Hexagonal Cd4InScO7 from first principles

This crystal was modelled from Zn4InGaO7 (P63/mmc) by replacing Ga by Sc, then replacing Zn by Cd.

The geometry is from PBE (420 eV cutoff) under symmetry constraints. Single-point runs followed with the hybrid HSE06+D3(BJ). Values from the machine-learned potential MACE-MPA-0 and r2SCAN+D3(BJ) follow a separate relaxation.

Computing times, on virtual CPUs of a shared Intel Xeon (Granite Rapids) server
Method | k-points | One run
PBE | 7×7×1 | 1.7 min on 1 CPU
r2SCAN+D3(BJ) | 7×7×1 | 58 s on 1 CPU
HSE06+D3(BJ) | 4×4×1 | 1.9 min on 6 CPUs
MACE-MPA-0 | n/a | under 1 s on 1 CPU
One run is the wall time to compute the 26-atom cell from scratch, at fixed geometry with those k-points, plus any analysis of its bands, orbitals and charges, which differs between methods.

The crystal is hexagonal, P63/mmc (No. 194), with a = 3.547 Å, c = 36.704 Å. Its sites are O 4f (2/3, 1/3, 0.0275), 4e (0, 0, 0.1099), 4f (2/3, 1/3, 0.1925), 2b (0, 0, 1/4); Cd 4f (2/3, 1/3, 0.0879), 4e (0, 0, 0.1703); Sc 2d (2/3, 1/3, 1/4); In 2a (0, 0, 0). Sc has 5 O at 2.05 to 2.11 Å; Cd has 4 O at 2.20 to 2.22 Å; In has 6 O at 2.28 Å.

At 0 K, PBE finds no imaginary vibration at the zone centre.

Property | PBE | HSE06+D3(BJ) | MACE-MPA-0 | r2SCAN+D3(BJ)
Band gap (eV) | 0.32 | 1.51 | n/a | 0.67
Formation energy (eV/atom) | −1.557 | n/a | −1.712 | −1.794
Volume per atom (Å³) | 15.38 | n/a | 15.46 | 14.74
Bulk modulus (GPa) | 112 | n/a | 113 | n/a
Harmonic-mean electron mass (m_e) | 0.126 | n/a | n/a | 0.188
Harmonic-mean hole mass (m_e) | 0.63 | n/a | n/a | 0.83
Shear modulus (GPa) | 26 | n/a | 26 | n/a
Highest TO phonon at Γ (cm⁻¹) | 565 | n/a | 512 | n/a

In PBE the gap is direct; the valence edge is mainly O p.